Relaxed structures: CoNi3Si4

Films of CoNi3Si4 were cut with (001) or (100) faces. Each has the bulk's composition, and bare surfaces. Indices refer to the conventional cell of the ordered crystal (P21/m). The in-plane lattice was held at the bulk's, and all atoms relaxed.

CoNi3Si4 (P21/m), relaxed in PBE (Quantum ESPRESSO):
{"group": "P2_1/m", "cell": {"a": 7.686, "b": 3.282, "c": 7.709, "beta": 95.32}, "sites": [["Co", "2e", 0.1585, 0.75, 0.3486], ["Ni", "2e", 0.1494, 0.25, 0.8406], ["Ni", "2e", 0.3425, 0.25, 0.1509], ["Ni", "2e", 0.3468, 0.75, 0.6575], ["Si", "2e", 0.0451, 0.75, 0.6242], ["Si", "2e", 0.1308, 0.75, 0.0541], ["Si", "2e", 0.3642, 0.25, 0.4471], ["Si", "2e", 0.4476, 0.25, 0.8697]]}

The (001) surface of CoNi3Si4 (P21/m), 7.7 Å film, relaxed in PBE (Quantum ESPRESSO):
16
Lattice="3.2823 0 0 0 7.6859 0 0 0 19.859" pbc="T T F"
Si 2.462 6.81 6.57
Si 2.462 3.541 7.074
Ni 0.821 5.17 7.25
Ni 2.462 1.274 7.42
Ni 0.821 2.941 8.698
Co 2.462 6.701 8.826
Si 0.821 0.627 8.943
Si 0.821 5.182 9.522
Si 2.462 3.217 10.337
Si 2.462 0.087 10.916
Co 0.821 1.699 11.033
Ni 2.462 5.459 11.161
Ni 0.821 7.126 12.439
Ni 2.462 3.23 12.609
Si 0.821 4.858 12.785
Si 0.821 1.59 13.289

The (100) surface of CoNi3Si4 (P21/m), 7.7 Å film, relaxed in PBE (Quantum ESPRESSO):
16
Lattice="7.7096 0 0 0 3.2823 0 0 0 19.8649" pbc="T T F"
Si 7.201 2.462 6.56
Si 3.976 2.462 7.234
Ni 5.607 0.821 7.303
Ni 1.655 2.462 7.391
Co 3.298 0.821 8.688
Si 1.025 0.821 8.86
Ni 7.087 2.462 8.873
Si 5.487 0.821 9.586
Si 3.646 2.462 10.279
Ni 2.046 0.821 10.992
Si 0.398 2.462 11.005
Co 5.835 2.462 11.177
Ni 7.477 0.821 12.474
Si 5.156 0.821 12.631
Ni 3.525 2.462 12.562
Si 1.932 0.821 13.304
